Relaxed structures: RuCo4Si10

Biaxial strain was applied to RuCo4Si10 in the (001) plane. Positive strain is tensile. The atoms and the rest of the lattice relaxed, so that the only stress is the imposed one.

RuCo4Si10 (I4/mmm), -2% biaxial strain in the (001) plane, relaxed in PBE (VASP):
{"group": "I4/mmm", "cell": {"a": 3.701, "c": 28.684}, "sites": [["Co", "4e", 0, 0, 0.2018], ["Co", "4e", 0, 0, 0.3952], ["Ru", "2a", 0, 0, 0], ["Si", "4d", 0, 0.5, 0.25], ["Si", "8g", 0, 0.5, 0.0575], ["Si", "8g", 0, 0.5, 0.1537]]}

RuCo4Si10 (I4/mmm), -1% biaxial strain in the (001) plane, relaxed in PBE (VASP):
{"group": "I4/mmm", "cell": {"a": 3.739, "c": 28.278}, "sites": [["Co", "4e", 0, 0, 0.2019], ["Co", "4e", 0, 0, 0.3952], ["Ru", "2a", 0, 0, 0], ["Si", "4d", 0, 0.5, 0.25], ["Si", "8g", 0, 0.5, 0.0573], ["Si", "8g", 0, 0.5, 0.1535]]}

RuCo4Si10 (I4/mmm), +1% biaxial strain in the (001) plane, relaxed in PBE (VASP):
{"group": "I4/mmm", "cell": {"a": 3.814, "c": 27.501}, "sites": [["Co", "4e", 0, 0, 0.2019], ["Co", "4e", 0, 0, 0.3954], ["Ru", "2a", 0, 0, 0], ["Si", "4d", 0, 0.5, 0.25], ["Si", "8g", 0, 0.5, 0.0568], ["Si", "8g", 0, 0.5, 0.1533]]}

RuCo4Si10 (I4/mmm), +2% biaxial strain in the (001) plane, relaxed in PBE (VASP):
{"group": "I4/mmm", "cell": {"a": 3.852, "c": 27.141}, "sites": [["Co", "4e", 0, 0, 0.2018], ["Co", "4e", 0, 0, 0.3955], ["Ru", "2a", 0, 0, 0], ["Si", "4d", 0, 0.5, 0.25], ["Si", "8g", 0, 0.5, 0.0566], ["Si", "8g", 0, 0.5, 0.1531]]}

RuCo4Si10 (I4/mmm), +2% biaxial strain in the (001) plane, other dimensions held, relaxed in PBE (VASP):
{"group": "I4/mmm", "cell": {"a": 3.852, "c": 27.88}, "sites": [["Co", "4e", 0, 0, 0.2019], ["Co", "4e", 0, 0, 0.3953], ["Ru", "2a", 0, 0, 0], ["Si", "4d", 0, 0.5, 0.25], ["Si", "8g", 0, 0.5, 0.0568], ["Si", "8g", 0, 0.5, 0.1533]]}
